Orthorhombic NbCr2MoN4 from first principles

NbCr2MoN4 was built from NbW2MoN4 (Pmm2; itself made from WN by substitution) by replacing W by Cr.

How was it computed?
We optimised the atoms and lattice with plane-wave PBEsol in GPAW, keeping the symmetry. For comparison we relaxed it with the machine-learned potential MACE-MPA-0, LAK (VASP) and PBE (VASP).

Computing times, on virtual CPUs of a shared server
Method | k-points | One run
PBEsol (GPAW) | 14×7×8 | 2.2 min on 8 CPUs
PBE (VASP) | 14×7×8 | not given
LAK (VASP) | 14×7×8 | not given
MACE-MPA-0 | n/a | under 1 s on 1 CPU
One run is the wall time to compute the 8-atom cell from scratch, at fixed geometry with those k-points, plus any analysis of its bands, orbitals and charges, which differs between methods.

The properties listed below are for a state with no moment on Cr. The density of states is a broadened average over interpolated bands, and can be 20% or more from the value at the Fermi level itself. A review of the runs doubts the density of states, as the average over energy may be far from the value at the Fermi level itself, and can even change the other way.

What does the calculation predict?
Property | PBEsol | MACE-MPA-0 | LAK | PBE
Formation energy (eV/atom) | n/a | −0.512 | n/a | −0.576
Volume per atom (Å³) | 9.09 | 9.41 | 9.54 | 9.38
Bulk modulus (GPa) | n/a | 332 | n/a | n/a
Density of states at E_F (states/eV per atom) | 0.49 | n/a | 0.54 | 0.53

It has no band gap in PBEsol, and the states at the Fermi level are mainly Cr d.

What is known of its stability?
At 0 K, MACE-MPA-0 finds no imaginary vibration in a supercell of 32 atoms.

Where are the atoms?
The crystal is orthorhombic (Pmm2). Its primitive cell in extended XYZ format, in Å:
8
Lattice="2.7806 0 0 0 0 -5.4417 0 4.8053 0" pbc="T T T"
N 1.39 4.062 -4.086
N 1.39 4.062 -1.356
N 0 1.552 -4.105
N 0 1.552 -1.336
Nb 1.39 2.415 -2.721
Mo 1.39 2.422 0
Cr 0 4.781 0
Cr 0 4.782 -2.721